Relaxed structures: Hf2TiSe2Te4

One point defect at a time was put into a sheet of Hf2TiSe2Te4: Te vacancy (next to 1 Hf and 2 Ti); Ti-on-Te antisite (next to 3 Hf); Hf vacancy. The perfect cell has 27 atoms. Its lattice was held, and the atoms relaxed.

A sheet of Hf2TiSe2Te4, relaxed in r2SCAN:
27
Lattice="2.1775 -11.3479 0 8.7602 7.5638 0 0 0 16.6008" pbc="T T F"
Te 2.789 -9.27 6.53
Te 5.895 -6.713 6.49
Te 2.063 -5.487 6.53
Te 5.169 -2.93 6.49
Te 1.337 -1.704 6.53
Te 4.444 0.853 6.49
Se 8.803 -4.194 6.894
Se 8.077 -0.411 6.894
Se 7.351 3.372 6.894
Hf 5.032 -8.839 8.269
Ti 1.452 -7.565 8.3
Hf 4.307 -5.056 8.269
Ti 0.726 -3.783 8.3
Hf 7.357 -2.51 8.332
Hf 3.581 -1.274 8.269
Ti 0 0 8.3
Hf 6.631 1.272 8.332
Hf 5.905 5.055 8.332
Se 3.586 -7.156 9.707
Se 2.861 -3.373 9.707
Se 2.135 0.41 9.707
Te 6.494 -4.637 10.111
Te 9.601 -2.08 10.071
Te 5.768 -0.854 10.111
Te 8.875 1.703 10.071
Te 5.042 2.929 10.111
Te 8.149 5.486 10.071

A sheet of Hf2TiSe2Te4, relaxed in PBEsol:
27
Lattice="2.1142 -11.0181 0 8.5294 7.3485 0 0 0 16.6008" pbc="T T F"
Te 2.722 -8.998 6.506
Te 5.71 -6.52 6.466
Te 2.017 -5.325 6.506
Te 5.005 -2.848 6.466
Te 1.312 -1.652 6.506
Te 4.3 0.825 6.466
Se 8.581 -4.065 6.823
Se 7.876 -0.393 6.823
Se 7.171 3.28 6.823
Hf 4.893 -8.581 8.302
Ti 1.409 -7.345 8.3
Hf 4.188 -4.908 8.302
Ti 0.705 -3.673 8.3
Hf 7.16 -2.434 8.299
Hf 3.483 -1.236 8.302
Ti 0 0 8.3
Hf 6.456 1.239 8.299
Hf 5.751 4.911 8.299
Se 3.472 -6.95 9.778
Se 2.767 -3.277 9.778
Se 2.063 0.396 9.778
Te 6.343 -4.495 10.135
Te 9.331 -2.017 10.094
Te 5.639 -0.822 10.135
Te 8.627 1.655 10.094
Te 4.934 2.851 10.135
Te 7.922 5.328 10.094

A neutral Te vacancy (next to 1 Hf and 2 Ti) in a sheet of Hf2TiSe2Te4, 27-atom cell, relaxed in r2SCAN:
26
Lattice="2.1775 -11.3479 0 8.7602 7.5638 0 0 0 16.6008" pbc="T T F"
Te 5.871 -6.769 6.492
Te 2.05 -5.52 6.502
Te 5.187 -2.927 6.463
Te 1.312 -1.678 6.502
Te 4.4 0.896 6.492
Se 8.872 -4.205 6.893
Se 8.137 -0.375 6.893
Se 7.338 3.369 6.863
Hf 4.284 -5.034 8.23
Hf 3.568 -1.303 8.23
Hf 7.388 -2.504 8.333
Hf 6.636 1.252 8.276
Ti 9.463 3.777 8.26
Hf 5.902 5.076 8.276
Hf 3.125 2.561 8.434
Ti 10.032 0.319 8.475
Ti 8.712 7.199 8.475
Se 3.563 -7.211 9.597
Se 2.092 0.453 9.597
Se 2.863 -3.372 9.697
Te 9.701 -2.06 9.914
Te 6.49 -4.635 10.072
Te 5.765 -0.857 10.072
Te 8.758 1.803 10.197
Te 5.15 2.949 10.195
Te 8.077 5.349 10.197

A neutral Te vacancy (next to 1 Hf and 2 Ti) in a sheet of Hf2TiSe2Te4, 27-atom cell, relaxed in PBEsol:
26
Lattice="2.1142 -11.0181 0 8.5294 7.3485 0 0 0 16.6008" pbc="T T F"
Te 5.698 -6.564 6.449
Te 4.273 0.861 6.449
Te 1.987 -5.374 6.495
Te 5.035 -2.842 6.454
Te 1.266 -1.618 6.495
Se 8.656 -4.06 6.833
Se 7.947 -0.37 6.833
Se 7.153 3.277 6.795
Hf 6.458 1.218 8.25
Ti 9.218 3.673 8.239
Hf 5.745 4.932 8.25
Hf 4.169 -4.897 8.256
Hf 7.198 -2.427 8.315
Hf 3.47 -1.253 8.256
Hf 3.039 2.487 8.414
Ti 9.775 0.261 8.476
Ti 8.473 7.048 8.476
Se 3.46 -7.013 9.67
Se 2.028 0.45 9.67
Se 2.772 -3.276 9.752
Te 9.401 -2.004 10.014
Te 6.323 -4.501 10.101
Te 5.618 -0.824 10.101
Te 8.53 1.753 10.191
Te 5.036 2.87 10.199
Te 7.868 5.202 10.191

A neutral Ti-on-Te antisite (next to 3 Hf) in a sheet of Hf2TiSe2Te4, 27-atom cell, relaxed in r2SCAN:
27
Lattice="2.1775 -11.3479 0 8.7602 7.5638 0 0 0 16.6008" pbc="T T F"
Te 2.646 -9.297 6.374
Te 5.818 -6.722 6.484
Te 5.1 -2.943 6.548
Te 4.368 0.832 6.484
Te 1.95 -5.475 6.586
Te 1.236 -1.757 6.586
Se 8.784 -4.019 6.802
Se 8.124 -0.58 6.802
Se 7.196 3.342 7.28
Hf 4.738 -8.896 8.035
Hf 7.961 -5.992 8.158
Hf 6.63 0.948 8.158
Hf 4.206 -5.06 8.279
Ti 10.874 -3.76 8.3
Hf 3.486 -1.308 8.279
Ti 10.162 -0.048 8.3
Hf 7.314 -2.518 8.423
Ti 9.483 3.781 8.43
Se 3.602 -7.234 9.682
Se 2.12 0.488 9.682
Se 2.839 -3.377 9.816
Ti 6.888 3.283 9.894
Te 9.557 -2.088 10.119
Te 6.428 -4.733 10.153
Te 5.671 -0.789 10.153
Te 8.835 1.534 10.151
Te 8.049 5.628 10.151

A neutral Ti-on-Te antisite (next to 3 Hf) in a sheet of Hf2TiSe2Te4, 27-atom cell, relaxed in PBEsol:
27
Lattice="2.1142 -11.0181 0 8.5294 7.3485 0 0 0 16.6008" pbc="T T F"
Te 5.604 -6.508 6.409
Te 4.207 0.774 6.409
Te 2.695 -9.003 6.457
Te 4.961 -2.856 6.515
Te 1.915 -5.32 6.562
Te 1.219 -1.695 6.562
Se 8.589 -3.882 6.729
Se 7.951 -0.56 6.729
Se 6.984 3.244 7.25
Hf 7.712 -5.79 8.122
Hf 6.43 0.887 8.122
Hf 4.788 -8.601 8.19
Hf 4.121 -4.919 8.311
Ti 10.583 -3.612 8.317
Hf 3.417 -1.251 8.311
Ti 9.904 -0.073 8.317
Ti 0.749 -3.664 8.383
Hf 7.112 -2.443 8.378
Se 3.493 -7.011 9.775
Se 2.06 0.46 9.775
Ti 6.502 3.152 9.847
Se 2.721 -3.286 9.858
Te 8.535 1.511 10.117
Te 7.783 5.428 10.117
Te 6.256 -4.57 10.196
Te 9.304 -2.023 10.157
Te 5.53 -0.784 10.196

A neutral Hf vacancy in a sheet of Hf2TiSe2Te4, 27-atom cell, relaxed in r2SCAN:
26
Lattice="2.1775 -11.3479 0 8.7602 7.5638 0 0 0 16.6008" pbc="T T F"
Te 2.08 -5.54 6.424
Te 1.333 -1.649 6.424
Te 5.064 -2.95 6.514
Te 2.925 -9.244 6.64
Te 5.867 -6.864 6.696
Te 4.361 0.983 6.696
Se 8.732 -4.192 6.826
Se 8.012 -0.439 6.826
Se 7.405 3.382 6.871
Ti 0.863 -3.756 8.11
Ti 10.873 -3.678 8.139
Ti 10.191 -0.124 8.139
Hf 8.046 -6.27 8.22
Hf 6.606 1.238 8.22
Hf 4.296 -5.148 8.255
Hf 7.273 -2.526 8.294
Hf 3.537 -1.193 8.255
Se 2.873 -3.371 9.625
Se 2.961 -6.833 9.898
Se 1.673 -0.121 9.898
Te 9.501 -2.099 9.987
Te 6.488 -4.714 10.104
Te 5.734 -0.785 10.104
Te 9.057 1.808 10.117
Te 8.357 5.455 10.117
Te 6.17 3.145 10.429

A neutral Hf vacancy in a sheet of Hf2TiSe2Te4, 27-atom cell, relaxed in PBEsol:
26
Lattice="2.1142 -11.0181 0 8.5294 7.3485 0 0 0 16.6008" pbc="T T F"
Te 2.042 -5.361 6.423
Te 1.322 -1.609 6.423
Te 4.912 -2.865 6.473
Te 2.874 -8.968 6.602
Te 5.68 -6.728 6.682
Te 4.196 1.008 6.682
Se 8.511 -4.061 6.755
Se 7.812 -0.422 6.755
Se 7.207 3.287 6.813
Ti 10.587 -3.58 8.146
Ti 9.92 -0.101 8.146
Hf 7.846 -6.072 8.218
Ti 0.777 -3.659 8.155
Hf 6.451 1.2 8.218
Hf 4.161 -4.982 8.298
Hf 7.095 -2.447 8.262
Hf 3.431 -1.177 8.298
Se 2.773 -3.276 9.717
Se 2.949 -6.691 9.917
Se 1.672 -0.038 9.917
Te 9.248 -2.033 10.008
Te 6.332 -4.564 10.127
Te 5.603 -0.761 10.127
Te 8.788 1.72 10.123
Te 8.096 5.327 10.123
Te 5.951 3.046 10.418
